Relaxed structures: SnGeSi2O8

In SnGeSi2O8, a fraction x of the Sn atoms was replaced by Zr. Every composition used one cell of 24 atoms with 2 of these sites, and the atoms and the lattice relaxed.

ZrSnGe2Si4O16 (Cm), relaxed in PBEsol (VASP):
{"group": "Cm", "cell": {"a": 8.768, "b": 5.722, "c": 9.956, "beta": 116.0}, "sites": [["Ge", "4b", 0.3635, 0.2484, 0.2289], ["O", "2a", 0.081, 0, 0.8594], ["O", "2a", 0.0822, 0.5, 0.8583], ["O", "2a", 0.1826, 0, 0.6819], ["O", "2a", 0.1832, 0.5, 0.6806], ["O", "2a", 0.3135, 0, 0.3236], ["O", "2a", 0.3171, 0.5, 0.3272], ["O", "2a", 0.4195, 0, 0.1331], ["O", "2a", 0.42, 0.5, 0.1352], ["O", "4b", 0.0857, 0.2517, 0.3931], ["O", "4b", 0.1312, 0.2504, 0.0835], ["O", "4b", 0.3553, 0.25, 0.9041], ["O", "4b", 0.4279, 0.2471, 0.6209], ["Si", "2a", 0.4963, 0.5, 0.9936], ["Si", "2a", 0.4967, 0, 0.9932], ["Si", "4b", 0.136, 0.2485, 0.7694], ["Sn", "2a", 0.2574, 0.5, 0.5091], ["Zr", "2a", 0.2513, 0, 0.5052]]}

ZrGeSi2O8 (Pm), relaxed in r2SCAN (VASP):
{"group": "Pm", "cell": {"a": 4.385, "b": 2.871, "c": 8.957, "beta": 90.03}, "sites": [["Ge", "1b", 0.5012, 0.5, 0.7729], ["O", "1a", 0.2939, 0, 0.8675], ["O", "1a", 0.318, 0, 0.3176], ["O", "1a", 0.6911, 0, 0.676], ["O", "1a", 0.697, 0, 0.1392], ["O", "1b", 0.194, 0.5, 0.0961], ["O", "1b", 0.2189, 0.5, 0.6091], ["O", "1b", 0.7666, 0.5, 0.3767], ["O", "1b", 0.8218, 0.5, 0.9162], ["Si", "1a", 0.0005, 0, 0.0065], ["Si", "1b", 0.4984, 0.5, 0.2291], ["Zr", "1a", 0.9986, 0, 0.493]]}
